Cubic MgTaRuCu from first principles

MgTaRuCu was derived from MgTaRuIr (F-43m) by replacing Ir by Cu.

r2SCAN: meta-GGA DFT (VASP), gave the structure
HSE06: hybrid DFT (VASP), relaxed for itself
PBEsol: plane-wave DFT (VASP), relaxed for itself
RPA@r2SCAN: random-phase approximation (VASP), at the r2SCAN geometry

Computing times, on virtual CPUs of a shared Intel Xeon server
Method | k-points | One run
r2SCAN (VASP) | 10×10×10 | 2.8 min on 1 CPU
PBEsol (VASP) | 10×10×10 | 30 s on 1 CPU
HSE03 (VASP) | 10×10×10 | 11 min on 16 CPUs
HSE06 (VASP) | 10×10×10 | 15 min on 16 CPUs
RPA@r2SCAN (VASP) | n/a | 56 min on 16 CPUs
One run is the wall time to compute the 4-atom cell from scratch, at fixed geometry with those k-points, plus any analysis of its bands, orbitals and charges, which differs between methods. HSE03 (VASP) takes its exact exchange from every second k-point along each axis. HSE06 (VASP) takes its exact exchange from every second k-point along each axis. The RPA's time for a cell covers about twenty starts of its program, on the primitive cell and several k-meshes, which count as one run.

The RPA's numerical error is about 5 meV per atom in a crystal with a clear gap and 15 in one without, or at times three times that, so it doesn't resolve smaller differences. The Fermi velocity is from interpolated bands, which at times puts it 10 to 20% too low. HSE06 tends to make a metal's bands too wide and its moments too large, so a GGA is often nearer to measurement. The density of states is a broadened average over interpolated bands, and can be 20% or more from the value at the Fermi level itself.

The crystal is cubic (F-43m). Its primitive cell in extended XYZ format, in Å:
4
Lattice="0 3.1069 3.1069 3.1069 0 3.1069 3.1069 3.1069 0" pbc="T T T"
Mg 0 0 0
Ru 4.66 4.66 4.66
Ta 3.107 3.107 3.107
Cu 1.553 1.553 1.553

At 0 K, PBEsol finds no imaginary vibration at the zone centre.

Property | Method and value
Formation energy (eV/atom) | r2SCAN gives −0.096, HSE06 gives −0.115, PBEsol gives −0.037, RPA@r2SCAN gives −0.035
Volume per atom (Å³) | r2SCAN gives 15.00, HSE06 gives 14.95, PBEsol gives 14.81
Bulk modulus (GPa) | r2SCAN gives 173, PBEsol gives 177
Density of states at E_F (states/eV per atom) | r2SCAN gives 0.58, HSE06 gives 0.45, PBEsol gives 0.66
Shear modulus (GPa) | r2SCAN gives 55, PBEsol gives 52
Debye temperature from elasticity (K) | r2SCAN gives 316, PBEsol gives 306
Highest phonon at Γ (cm⁻¹) | PBEsol gives 315
Mean Fermi velocity (10⁵ m/s) | r2SCAN gives 4.4, HSE06 gives 5.5, PBEsol gives 3.9

It has no band gap in r2SCAN, and the states at the Fermi level are mainly Ta d and Ru d. It has none in HSE03 or HSE06 either.